Relaxed structures: C7H9NO2S

In C7H9NO2S, every S atom was replaced by Se or Te. Each began in the structure of C7H9NO2S, and the atoms and the lattice relaxed within its symmetry.

C7H9NO2Se (P1), relaxed in rVV10:
40
Lattice="5.0853 0.0263 -0.1173 -0.0101 8.3566 -0.375 -2.2919 -2.3052 9.3898" pbc="T T T"
N 0.837 7.138 -0.018
H 0.195 6.37 0.246
O 3.194 5.626 0.331
H 0.425 8.042 0.281
N 3.485 2.828 0.644
H 3.024 3.748 0.763
H 2.853 2.046 0.889
Se 2.394 6.938 0.941
O 3.269 -0.02 1.171
O 0.811 1.519 1.402
O 0.579 4.271 1.798
Se -0.145 2.79 1.872
C 1.985 6.667 2.834
H 0.23 -0.425 3.124
H 2.703 1.287 3.131
H 3.702 5.382 3.133
C 0.879 7.324 3.371
C 2.845 5.877 3.59
C -0.666 2.495 3.74
C 3.327 1.706 3.919
H 0.975 3.711 4.453
C 0.142 3.065 4.723
C 2.577 5.746 4.958
C 0.648 -1.18 5.114
C 3.062 1.442 5.263
H 2.213 0.809 5.52
H -0.213 -0.678 5.556
H 3.234 5.126 5.572
C 1.478 6.392 5.551
C -0.149 2.782 6.064
C -1.222 1.943 6.409
H 0.469 3.211 6.855
C 1.206 6.265 7.024
H 0.149 6.032 7.221
H 1.824 5.482 7.481
C -1.52 1.598 7.841
H 1.434 -1.152 7.931
H -1.416 0.515 8.014
H 2.53 1.881 7.992
H -0.845 2.117 8.528

C7H9NO2Se (P1), held on the lattice of C7H9NO2S, relaxed in r2SCAN+D3(BJ):
40
Lattice="5.0051 0.0104 0.0061 -0.0363 8.1679 -0.1448 -2.0276 -1.9953 9.2545" pbc="T T T"
N 0.82 6.984 0.3
H 0.207 6.194 0.526
O 3.149 5.557 0.633
H 0.374 7.869 0.567
N 3.419 2.815 0.808
H 2.928 3.704 0.946
H 2.838 1.994 0.997
Se 2.339 6.824 1.23
O 3.202 0.04 1.252
O 0.767 1.528 1.368
O 0.598 4.227 1.726
Se -0.138 2.792 1.835
C 1.965 6.56 3.089
H 0.243 -0.359 3.18
H 2.712 1.305 3.321
H 3.689 5.308 3.366
C 0.883 7.223 3.646
C -0.581 2.549 3.684
C 2.85 5.804 3.837
C 3.359 1.755 4.064
H 1.066 3.796 4.273
C 0.259 3.158 4.604
C 0.728 -1.053 5.16
C 2.635 5.711 5.207
C 3.152 1.547 5.418
H -0.113 -0.547 5.617
H 2.322 0.928 5.736
H 3.312 5.118 5.811
C 1.561 6.363 5.814
C 0.032 2.928 5.955
C -1.013 2.107 6.375
H 0.677 3.388 6.696
C 1.349 6.293 7.289
H 0.298 6.134 7.535
H 1.935 5.495 7.739
C -1.236 1.828 7.823
H 1.681 -0.942 7.922
H -1.064 0.771 8.046
H 2.738 2.05 8.119
H -0.571 2.415 8.449
